Monoclinic Al3GaSe2S2 from first principles

This crystal was modelled from Ga2SeS (P2/m; itself made from GaS by substitution) by replacing 75% of the Ga by Al in an ordered pattern.

Method
We optimised the atoms and lattice with plane-wave HSE06+D3 in VASP, keeping the symmetry. For comparison we relaxed it with r2SCAN+D3(BJ) (our DFT code) and the machine-learned potential PET-OMat-S+D3(BJ).

Computing times, on virtual CPUs of a shared AMD EPYC server
Method | k-points | One run
HSE06+D3 (VASP) | 2×4×2 | not given
r2SCAN+D3(BJ) (our DFT code) | 4×6×3 | 48 s on 1 CPU
r2SCAN (VASP) | 4×6×3 | not given
SCAN+rVV10 (VASP) | 4×6×3 | not given
RS-DDH (VASP) | 2×4×2 | not given
PET-OMat-S+D3(BJ) | n/a | under 1 s on 1 CPU
One run is the wall time to compute the 8-atom cell from scratch, at fixed geometry with those k-points, plus any analysis of its bands, orbitals and charges, which differs between methods. One run of RS-DDH (VASP) leaves out the run for its permittivity. Semilocal runs correct the energies, forces and stresses of HSE06+D3 (VASP) for a coarse k-mesh, and a single run's time leaves them out.

The formation energy's elemental references include the S8 molecule. HSE06+D3 (VASP): In tests on layered crystals, this functional mostly had a layer's own lattice within 1%, but put the layers 2 to 3% too far apart. The HSE06+D3 k-mesh is coarse, which can put its gap about 0.1 eV off.

Structure
data_Al3GaSe2S2
_symmetry_space_group_name_H-M 'Pm'
_symmetry_Int_Tables_number 6
_cell_length_a 6.327
_cell_length_b 3.659
_cell_length_c 8.396
_cell_angle_alpha 90
_cell_angle_beta 103.96
_cell_angle_gamma 90
loop_
_atom_site_label
_atom_site_fract_x
_atom_site_fract_y
_atom_site_fract_z
S1 0.7455 0.5 0.7219
S2 0.2571 0.5 0.2793
Al1 0.9454 0 0.8482
Al2 0.055 0 0.1624
Al3 0.4546 0.5 0.8397
Ga1 0.546 0.5 0.1464
Se1 0.2364 0 0.7009
Se2 0.7601 0 0.3011

Properties
Property | Method and value
Band gap (eV) | HSE06+D3 gives 2.08, r2SCAN+D3(BJ) gives 1.55
Formation energy (eV/atom) | r2SCAN+D3(BJ) gives −0.894, PET-OMat-S+D3(BJ) gives −0.752
Volume per atom (Å³) | HSE06+D3 gives 23.58, r2SCAN+D3(BJ) gives 23.32, PET-OMat-S+D3(BJ) gives 23.01
Bulk modulus (GPa) | PET-OMat-S+D3(BJ) gives 31

In HSE06+D3 the gap is indirect; the valence edge is mainly Se p and S p.

Stability
At 0 K, HSE06+D3 finds no imaginary vibration at the zone centre. Its HSE06+D3 energy of mixing from Ga2SeS and Al2SeS in the P2/m structure is −8 meV/atom.